Computed properties of Sr2IrInO6 (C2/m)

The starting structure is a calculated one, made by putting other elements into a structure from the Materials Project or the Crystallography Open Database and relaxing it with the learned potential PET-OMat.

Method
We optimised the atoms and lattice with plane-wave r2SCAN in VASP, keeping the symmetry. For comparison we relaxed it with PBEsol (VASP) and the machine-learned potential MACE-MPA-0.

Computing times, on virtual CPUs of a shared Intel Xeon server
Method | k-points | One run
r2SCAN (VASP) | 7×7×7 | not given
r2SCAN (GPAW) | 7×7×7 | 21 min on 8 CPUs
PBEsol (VASP) | 7×7×7 | not given
r2SCAN-L (VASP) | 7×7×7 | not given
HSE06 (VASP) | 4×4×4 | not given
MACE-MPA-0 | n/a | under 1 s on 1 CPU
One run is the wall time to compute the 10-atom cell from scratch, at fixed geometry with those k-points, plus any analysis of its bands, orbitals and charges, which differs between methods.

r2SCAN often misses the gap of magnetic compounds like this one. The density of states is a broadened average over interpolated bands, and can be 20% or more from the value at the Fermi level itself. The spins were started parallel, and another order may lie lower.

Properties
Property | r2SCAN | PBEsol | MACE-MPA-0
Formation energy (eV/atom) | −2.084 | −1.926 | −1.983
Spin moment per atom (μB) | 0.20 | 0.20 | n/a
Volume per atom (Å³) | 13.22 | 13.07 | 13.59
Bulk modulus (GPa) | n/a | n/a | 134
Density of states at E_F (states/eV per atom) | 0.41 | 0.49 | n/a

It has no band gap in r2SCAN, and the states at the Fermi level are mainly Ir d and O p.

Stability
At 0 K, MACE-MPA-0 finds it unstable, with imaginary vibration in a supercell of 80 atoms (down to 73i cm⁻¹).

Structure
data_Sr2IrInO6
_symmetry_space_group_name_H-M 'C2/m'
_symmetry_Int_Tables_number 12
_cell_length_a 9.846
_cell_length_b 5.668
_cell_length_c 5.797
_cell_angle_alpha 90
_cell_angle_beta 125.21
_cell_angle_gamma 90
loop_
_atom_site_label
_atom_site_fract_x
_atom_site_fract_y
_atom_site_fract_z
O1 0.2606 0 0.182
O2 0.0439 0.258 0.3055
Sr1 0.2474 0 0.7403
In1 0 0 0
Ir1 0 0.5 0.5